Orthorhombic Ti2NbCoIr2Al6 from first principles

Ti2NbCoIr2Al6 was built from TiCoAl2 (P4/mmm) by replacing 66.7% of the Co by Ir in an ordered pattern, then replacing 33.3% of the Ti by Nb in an ordered pattern.

How was it computed?
Our DFT code relaxed the cell in r2SCAN, with our DFT code's soft PAW datasets, plane waves to 500 eV, Gaussian smearing of 0.1 eV. A copy was also relaxed with the hybrid HSE06 (our DFT code) and PBEsol (our DFT code).

Computing times, on virtual CPUs of a shared AMD EPYC server
Method | k-points | One run
r2SCAN (our DFT code) | 8×8×5 | 2.6 min on 1 CPU
PBEsol (our DFT code) | 8×8×5 | 94 s on 1 CPU
SCAN (VASP) | 8×8×5 | not given
OFR2 (VASP) | 8×8×5 | not given
HSE06 (our DFT code) | 8×8×5 | 1.9 min on 8 CPUs
HISS (our DFT code) | 8×8×5 | 2 min on 8 CPUs
One run is the wall time to compute the 12-atom cell from scratch, at fixed geometry with those k-points, plus any analysis of its bands, orbitals and charges, which differs between methods.

The properties listed below are for a state with no moment on Co. HSE06 tends to make a metal's bands too wide and its moments too large, so a GGA is often nearer to measurement. The density of states is a broadened average over interpolated bands, and can be 20% or more from the value at the Fermi level itself.

Where are the atoms?
The crystal is orthorhombic (Amm2). Its primitive cell in POSCAR format:
Ti2NbCoIr2Al6
1.0
2.8912 2.8912 0
-5.7827 2.8916 0
0 0 6.9467
Al Nb Ti Ir Co
6 1 2 2 1
Direct
0.5037 0.0073 0.2834
0.829 0.658 0.2822
0.1672 0.3345 0.2848
0.5037 0.0073 0.7166
0.829 0.658 0.7178
0.1672 0.3345 0.7152
0 0 0
0.3329 0.6659 0
0.6671 0.3342 0
0.0015 0.0029 0.5
0.3316 0.6633 0.5
0.667 0.334 0.5

What is known of its stability?
At 0 K, r2SCAN finds no imaginary vibration at the zone centre, though the machine-learned potential SevenNet-l3i5 finds almost no stiffness against one strain. Its r2SCAN energy of mixing from Ti3CoIr2Al6 and Nb3CoIr2Al6 in the Cmmm structure is −12 meV/atom.

What does the calculation predict?
Method | Formation energy (eV/atom) | Volume per atom (Å³) | Bulk modulus (GPa) | Density of states within 0.4 eV of E_F (states/eV per atom)
r2SCAN | −0.652 | 14.52 | n/a | 0.47
HSE06 | −0.680 | 14.43 | n/a | 0.36
PBEsol | −0.601 | 14.37 | 164 | 0.51

It has no band gap in r2SCAN. It has none in HSE06 or HISS either.